Relaxed structures: Ge3Si

A uniaxial stress strained Ge3Si along [0001]. Positive strain is tensile. The atoms and the rest of the lattice relaxed, so that the only stress is the imposed one.

Ge3Si (P-6m2), -2% uniaxial strain along [0001], relaxed in PBEsol (GPAW):
{"group": "P-6m2", "cell": {"a": 3.98, "c": 12.751}, "sites": [["Ge", "2h", "1/3", "2/3", 0.4042], ["Ge", "2i", "2/3", "1/3", 0.151], ["Ge", "2i", "2/3", "1/3", 0.3414], ["Si", "2g", 0, 0, 0.0921]]}

Ge3Si (P-6m2), -1% uniaxial strain along [0001], relaxed in PBEsol (GPAW):
{"group": "P-6m2", "cell": {"a": 3.973, "c": 12.882}, "sites": [["Ge", "2h", "1/3", "2/3", 0.4046], ["Ge", "2i", "2/3", "1/3", 0.1515], ["Ge", "2i", "2/3", "1/3", 0.3409], ["Si", "2g", 0, 0, 0.0916]]}

Ge3Si (P-6m2), +1% uniaxial strain along [0001], relaxed in PBEsol (GPAW):
{"group": "P-6m2", "cell": {"a": 3.961, "c": 13.142}, "sites": [["Ge", "2h", "1/3", "2/3", 0.4054], ["Ge", "2i", "2/3", "1/3", 0.1521], ["Ge", "2i", "2/3", "1/3", 0.3401], ["Si", "2g", 0, 0, 0.0907]]}

Ge3Si (P-6m2), +2% uniaxial strain along [0001], relaxed in PBEsol (GPAW):
{"group": "P-6m2", "cell": {"a": 3.955, "c": 13.272}, "sites": [["Ge", "2h", "1/3", "2/3", 0.4057], ["Ge", "2i", "2/3", "1/3", 0.1524], ["Ge", "2i", "2/3", "1/3", 0.3398], ["Si", "2g", 0, 0, 0.0904]]}

Ge3Si (P-6m2), +2% uniaxial strain along [0001], other dimensions held, relaxed in PBEsol (GPAW):
{"group": "P-6m2", "cell": {"a": 3.966, "c": 13.272}, "sites": [["Ge", "2h", "1/3", "2/3", 0.4055], ["Ge", "2i", "2/3", "1/3", 0.1523], ["Ge", "2i", "2/3", "1/3", 0.3399], ["Si", "2g", 0, 0, 0.0904]]}
